Nb3Ni3C (Fd-3m)

The starting structure is Materials Project mp-1194349.

Method
VASP relaxed the atoms and the lattice in PBE, with PBE PAW potentials (C, Ni_pv, Nb_pv), a 520 eV cutoff, Gaussian smearing of 0.1 eV and 4×4×4 k-points along the computed cell's own vectors. The spins are collinear and spin–orbit coupling is left out, so no moment has an orbital part. An atom's moment is the part within a sphere round it, so the atoms' moments needn't add up to the cell's.

Computing times, on virtual CPUs of a shared server
Method | k-points | Work | Runs | Total CPU time
PBE (VASP) | 4×4×4 | 1 cell of 28 atoms, relaxed | 6 | 6.6 h
A total includes any relaxation, mostly from another method's geometry, and further runs for band edges, spin states, other properties or references, whose cells and meshes can differ.

The PBE formation energy is against the pure elements, each relaxed by the same method, and has no fitted corrections. In a test on known compounds, such values lay typically 0.05 eV per atom from measured enthalpies, and over 0.18 in one case of ten. It doesn't show whether the crystal is stable against other compounds.

Structure
The crystal is cubic, Fd-3m (No. 227, origin choice 1), with a = 11.395 Å. These and the sites are of the conventional cell, and the computed one has 28 atoms.

Element | Site | Position | Spin moment in PBE (μB)
C | 16d | 0.1250, 0.1250, 0.6250 | 0.00
Ni | 16c | 0.1250, 0.1250, 0.1250 | 0.00
Ni | 32e | 0.1691, 0.1691, 0.3309 | 0.00
Nb | 48f | 0, 0, 0.3054 | 0.00

Results
Net spin moment of the 28-atom cell: PBE gives 0.00 μB
Formation energy: PBE gives −0.297 eV/atom
Volume: PBE gives 13.21 Å³ per atom

In PBE the state given has no atom with a moment of 0.1 μB or more, and no gap or one of under 0.1 eV. Its spins started with sizes of 1.5 μB on Ni. The crystal was first relaxed from a start with parallel spins, and two other patterns of signs were then tried at that geometry. Both ended with much the same moments as the first. An order that wasn't tried may lie lower. The relaxation kept the symmetry of the atoms and their starting spins. Any distortions of under 0.02 Å were then averaged out.